Relaxed structures: Cd3Hg3S2Te4

One point defect at a time was put into Cd3Hg3S2Te4: Cd vacancy (next to 4 Te); Te vacancy (site 2 of 4); Cu interstitial. The perfect cell has 24 atoms. Its lattice was held, and the atoms relaxed.

Cd3Hg3S2Te4 (Pm), relaxed in PBEsol:
{"group": "Pm", "cell": {"a": 7.686, "b": 4.446, "c": 10.917, "beta": 90.04}, "sites": [["Cd", "1a", 0.3318, 0, 0.6429], ["Cd", "1a", 0.6662, 0, 0.3561], ["Cd", "1b", 0.4969, 0.5, 0.0008], ["Hg", "1a", 0.0026, 0, 0.0027], ["Hg", "1b", 0.1693, 0.5, 0.3536], ["Hg", "1b", 0.832, 0.5, 0.6495], ["S", "1a", 0.6638, 0, 0.5857], ["S", "1b", 0.1677, 0.5, 0.5867], ["Te", "1a", 0.3344, 0, 0.9019], ["Te", "1a", 0.9994, 0, 0.2577], ["Te", "1b", 0.5034, 0.5, 0.256], ["Te", "1b", 0.8325, 0.5, 0.9063]]}

Cd3Hg3S2Te4 (Pm), relaxed in r2SCAN+rVV10:
{"group": "Pm", "cell": {"a": 7.718, "b": 4.458, "c": 10.954, "beta": 90.01}, "sites": [["Cd", "1a", 0.3309, 0, 0.358], ["Cd", "1a", 0.6664, 0, 0.6432], ["Cd", "1b", 0.4968, 0.5, 0.9995], ["Hg", "1a", 0.0034, 0, 0.997], ["Hg", "1b", 0.17, 0.5, 0.6467], ["Hg", "1b", 0.832, 0.5, 0.3504], ["S", "1a", 0.6629, 0, 0.4137], ["S", "1b", 0.1675, 0.5, 0.4131], ["Te", "1a", 0.3343, 0, 0.0988], ["Te", "1a", 0.9994, 0, 0.7419], ["Te", "1b", 0.5037, 0.5, 0.7441], ["Te", "1b", 0.8328, 0.5, 0.0938]]}

A neutral Cd vacancy (next to 4 Te) in Cd3Hg3S2Te4 (Pm), 24-atom cell, relaxed in r2SCAN:
23
Lattice="-7.7639 -4.491 0.0014 7.7639 -4.491 -0.0014 -0.002 4.491 11.0195" pbc="T T T"
Hg -0.105 -8.844 0.111
Cd -3.764 -6.737 0.062
Hg -0.105 -4.629 0.111
Te 1.585 -6.737 0.922
Te 5.043 -4.697 0.99
Te -2.721 -4.285 0.991
Te 1.291 -2.246 0.988
Hg -6.489 -2.246 3.72
Cd -2.565 -4.483 3.835
Hg 1.349 -2.246 3.82
Cd -2.565 -0.008 3.835
S 6.467 -2.246 4.53
S 2.627 -4.486 4.572
S -1.283 -2.246 4.567
S 2.627 -0.005 4.572
Cd 2.644 -4.385 7.096
Hg -1.274 -2.246 7.145
Hg 6.244 -2.246 7.084
Cd 2.644 -0.106 7.096
Te 0.01 -4.533 8.23
Te -3.91 -2.246 8.212
Te 0.01 0.042 8.23
Te 3.846 -2.246 8.468

A neutral Cd vacancy (next to 4 Te) in Cd3Hg3S2Te4 (Pm), 24-atom cell, relaxed in PBEsol:
23
Lattice="-7.6859 -4.446 0.0024 7.6859 -4.446 -0.0024 -0.0034 4.446 10.917" pbc="T T T"
Hg -0.096 -8.764 0.099
Cd -3.71 -6.669 0.077
Hg -0.096 -4.574 0.099
Te 1.594 -6.669 0.904
Te 4.974 -4.691 0.957
Te -2.712 -4.201 0.96
Te 1.286 -2.223 0.984
Hg -6.408 -2.223 3.697
Cd -2.548 -4.442 3.78
Hg 1.315 -2.223 3.8
Cd -2.548 -0.004 3.78
S 2.592 -4.439 4.532
S -1.275 -2.223 4.522
S 6.4 -2.223 4.48
S 2.592 -0.007 4.532
Cd 2.626 -4.33 7.038
Hg 6.188 -2.223 7.015
Cd 2.626 -0.116 7.038
Hg -1.276 -2.223 7.074
Te 0.009 -4.487 8.153
Te -3.88 -2.223 8.152
Te 0.009 0.041 8.153
Te 3.814 -2.223 8.434

A neutral Cd vacancy (next to 4 Te) in Cd3Hg3S2Te4 (Pm), 24-atom cell, relaxed in r2SCAN+rVV10:
23
Lattice="-7.7183 -4.4575 -0.0004 7.7183 -4.4575 0.0004 0.0006 4.4575 10.954" pbc="T T T"
Hg -0.113 -8.771 0.117
Cd -3.73 -6.686 0.062
Hg -0.113 -4.602 0.117
Te 1.599 -6.686 0.905
Te 4.996 -4.692 0.972
Te -2.722 -4.223 0.972
Te 1.289 -2.229 0.977
Hg -6.435 -2.229 3.699
Cd -2.548 -4.447 3.805
Hg 1.336 -2.229 3.798
Cd -2.548 -0.011 3.805
S 2.614 -4.452 4.545
S -1.269 -2.229 4.536
S 6.433 -2.229 4.49
S 2.614 -0.006 4.545
Hg 6.188 -2.229 7.032
Cd 2.631 -4.342 7.061
Hg -1.258 -2.229 7.107
Cd 2.631 -0.116 7.061
Te 0.01 -4.51 8.184
Te -3.883 -2.229 8.163
Te 0.01 0.052 8.184
Te 3.826 -2.229 8.463

A neutral Te vacancy (site 2 of 4) in Cd3Hg3S2Te4 (Pm), 24-atom cell, relaxed in r2SCAN:
23
Lattice="-7.7639 -4.491 0.0014 7.7639 -4.491 -0.0014 -0.002 4.491 11.0195" pbc="T T T"
Hg 0.021 -4.436 0.77
Te 5.107 -4.457 1.044
Te 1.191 -1.983 1.019
Te 1.341 -6.815 1.058
Te -2.713 -4.544 1.106
Hg 1.054 -2.402 3.854
Cd -2.609 -0.036 3.891
Cd -2.619 -4.464 3.979
Hg -6.483 -2.302 3.956
S 2.541 -4.483 4.569
S 6.442 -2.28 4.588
S -1.403 -2.245 4.624
S 2.562 -0.038 4.599
Hg -1.25 0.998 6.91
Cd 3.152 0.048 7.014
Cd 2.355 -4.379 7.145
Hg -0.806 -1.57 7.479
Te -0.323 -4.247 7.937
Te 4.036 -2.314 8.139
Te -3.929 -2.067 8.167
Hg -0.211 -4.262 10.68
Cd 3.942 -2.233 10.944
Cd 3.752 2.188 10.94

A neutral Te vacancy (site 2 of 4) in Cd3Hg3S2Te4 (Pm), 24-atom cell, relaxed in PBEsol:
23
Lattice="-7.6859 -4.446 0.0024 7.6859 -4.446 -0.0024 -0.0034 4.446 10.917" pbc="T T T"
Hg 0.027 -4.39 0.772
Te 1.312 -6.77 1.046
Te 5.081 -4.411 1.047
Te 1.213 -1.963 1.013
Te -2.691 -4.485 1.102
Cd -2.566 -4.429 3.947
Hg 1.125 -2.258 3.855
Hg -6.448 -2.219 3.914
Cd -2.583 -0.026 3.877
S 2.516 -4.421 4.523
S 2.537 -0.015 4.544
S -1.361 -2.216 4.568
S 6.375 -2.248 4.564
Cd 3.125 0.034 6.944
Hg -1.27 0.981 6.891
Cd 2.303 -4.339 7.072
Hg -0.911 -1.63 7.319
Te -0.356 -4.277 7.839
Te 3.978 -2.307 8.08
Te -3.878 -2.042 8.081
Hg -0.18 -4.283 10.561
Cd 3.75 2.166 10.833
Cd 3.886 -2.19 10.862

A neutral Te vacancy (site 2 of 4) in Cd3Hg3S2Te4 (Pm), 24-atom cell, relaxed in r2SCAN+rVV10:
23
Lattice="-7.7183 -4.4575 -0.0004 7.7183 -4.4575 0.0004 0.0006 4.4575 10.954" pbc="T T T"
Hg 0.03 -4.414 0.746
Te 1.311 -6.801 1.028
Te 1.181 -1.967 0.997
Te -2.694 -4.521 1.118
Te 5.066 -4.421 1.054
Hg 1.062 -2.315 3.839
Hg -6.461 -2.252 3.906
Cd -2.594 -0.026 3.893
Cd -2.594 -4.43 3.981
S 2.522 -4.437 4.522
S 6.405 -2.256 4.59
S -1.388 -2.214 4.624
S 2.53 -0.037 4.564
Hg -1.209 1.031 6.936
Cd 3.086 0.035 6.984
Cd 2.339 -4.378 7.092
Hg -0.721 -1.542 7.445
Te -0.339 -4.246 7.844
Te 4.005 -2.313 8.098
Te -3.854 -2.059 8.089
Hg -0.242 -4.277 10.576
Cd -3.801 2.232 10.897
Cd 3.733 2.175 10.853

A neutral Cu interstitial in Cd3Hg3S2Te4 (Pm), 24-atom cell, relaxed in r2SCAN:
25
Lattice="-7.7639 -4.491 0.0014 7.7639 -4.491 -0.0014 -0.002 4.491 11.0195" pbc="T T T"
Hg 0.18 -4.124 0.148
Te 1.324 -6.766 0.884
Te 5.259 -4.519 0.931
Te -2.473 -4.477 1.012
Te 1.487 -1.838 1.069
Cu -5.678 -3.89 2.654
Cd -2.381 -0.065 3.769
Cd -2.438 -4.546 3.871
Hg 1.31 -2.486 3.893
Hg 1.173 -6.349 4.001
S 2.85 -4.486 4.5
S -1.225 -2.294 4.474
S 6.465 -2.311 4.518
S 2.833 -0.29 4.505
Cd 2.785 -4.4 7.045
Cd 2.602 0.159 6.98
Hg -1.193 -2.212 7.067
Hg -1.301 2.039 7.121
Te 0.102 -4.572 7.83
Te -3.788 -2.189 8.124
Te 3.901 -2.11 8.122
Te 0.128 -0.042 8.254
Hg -0.081 -4.365 10.56
Cd -3.75 -2.244 10.942
Cd -3.817 2.212 10.928

A neutral Cu interstitial in Cd3Hg3S2Te4 (Pm), 24-atom cell, relaxed in PBEsol:
25
Lattice="-7.6859 -4.446 0.0024 7.6859 -4.446 -0.0024 -0.0034 4.446 10.917" pbc="T T T"
Hg -0.02 -4.044 0.305
Te 1.277 -6.623 0.843
Te 5.198 -4.459 0.948
Te -2.703 -4.38 1.09
Te 1.463 -1.806 1.086
Cu -5.295 -3.9 2.405
Hg 1.243 -6.456 3.816
Cd -2.388 -0.085 3.771
Cd -2.368 -4.521 3.948
Hg 1.364 -2.438 3.9
S -1.176 -2.274 4.447
S 2.783 -4.514 4.451
S 6.479 -2.32 4.456
S 2.796 -0.233 4.453
Cd 2.536 0.154 6.934
Cd 2.715 -4.391 6.972
Hg -1.156 -2.139 7.003
Hg -1.215 2.022 7.031
Te 0.08 -4.501 7.797
Te -3.745 -2.178 8.036
Te 3.88 -2.104 7.954
Te 0.117 -0.032 8.275
Hg -0.074 -4.329 10.513
Cd 3.856 -2.144 10.719
Cd -3.749 -2.249 10.811

A neutral Cu interstitial in Cd3Hg3S2Te4 (Pm), 24-atom cell, relaxed in r2SCAN+rVV10:
25
Lattice="-7.7183 -4.4575 -0.0004 7.7183 -4.4575 0.0004 0.0006 4.4575 10.954" pbc="T T T"
Hg 0.105 -3.986 0.146
Te 1.263 -6.632 0.921
Te 5.278 -4.518 0.905
Te -2.503 -4.455 1.023
Te 1.495 -1.765 1.062
Cu -5.64 -3.875 2.594
Cd -2.326 -0.077 3.722
Cd -2.415 -4.532 3.874
Hg 1.331 -2.512 3.85
Hg 1.188 -6.351 4.032
S -1.189 -2.298 4.43
S 2.875 -4.481 4.457
S 6.435 -2.317 4.528
S 2.806 -0.288 4.474
Cd 2.555 0.245 6.915
Cd 2.801 -4.301 6.987
Hg -1.178 -2.275 7.014
Hg -1.344 1.928 7.124
Te 0.129 -4.612 7.741
Te -3.753 -2.128 8.077
Te 3.852 -2.019 8.098
Te 0.129 -0.103 8.233
Hg -0.036 -4.23 10.436
Cd -3.724 -2.279 10.882
Cd -3.852 2.192 10.889
